Crystal record: YLiOS (P3m1)

This crystal was derived from YCuOTe (P3m1; itself made from ZnO by substitution) by replacing Cu by Li, then replacing Te by S.

The geometry is from PBE (VASP, 520 eV cutoff) under symmetry constraints. Single-point runs followed with G0W0@PBE (ABINIT). Values from the machine-learned potential MACE-MPA-0 and r2SCAN (VASP) follow a separate relaxation.

Computing times, on virtual CPUs of a shared server
Method | k-points | One run
PBE (VASP) | 9×9×5 | not given
r2SCAN (VASP) | 9×9×5 | not given
PBE0@PBE (GPAW) | 5×5×3 | 59 s on 2 CPUs
G0W0@PBE (ABINIT) | 4×4×2 | not given
MACE-MPA-0 | n/a | under 1 s on 1 CPU
One run is the wall time to compute the 4-atom cell from scratch, at fixed geometry with those k-points, plus any analysis of its bands, orbitals and charges, which differs between methods.

The G0W0@PBE k-mesh misses a band edge, which was reached by a step of 0.51 eV along the PBE bands. The formation energy's elemental references include the S8 molecule. In PBE, the conduction edge lies off the points of symmetry and was only roughly located, which at times puts the electron mass 10% or more off.

The crystal is trigonal (P3m1). Its primitive cell in extended XYZ format, in Å:
4
Lattice="3.9201 0 0 -1.96 3.3949 0 0 0 5.3802" pbc="T T T"
O 0 0 4.826
Li 0 0 2.744
Y 1.96 1.132 5
S 1.96 1.132 2.283

Li has 1 O at 2.08 and 3 S at 2.31 Å; Y has 3 O at 2.27 and 2 S at 2.66 to 2.72 Å.

At 0 K, PBE finds no imaginary vibration at the zone centre.

Property | Method and value
Band gap (eV) | PBE gives 2.23, G0W0@PBE gives 4.02, r2SCAN gives 2.55
Formation energy (eV/atom) | PBE gives −2.307, MACE-MPA-0 gives −2.342, r2SCAN gives −2.560
Volume per atom (Å³) | PBE gives 17.90, MACE-MPA-0 gives 18.12, r2SCAN gives 17.70
Mean static permittivity | PBE gives 11.6
Bulk modulus (GPa) | PBE gives 82, MACE-MPA-0 gives 77
Harmonic-mean electron mass (m_e) | PBE gives 0.816, r2SCAN gives 0.806
Harmonic-mean hole mass (m_e) | PBE gives 0.86, r2SCAN gives 0.87
Mean electronic permittivity | PBE gives 4.45

In PBE the gap is indirect; the valence edge is mainly S p; the conduction edge is mainly Y d.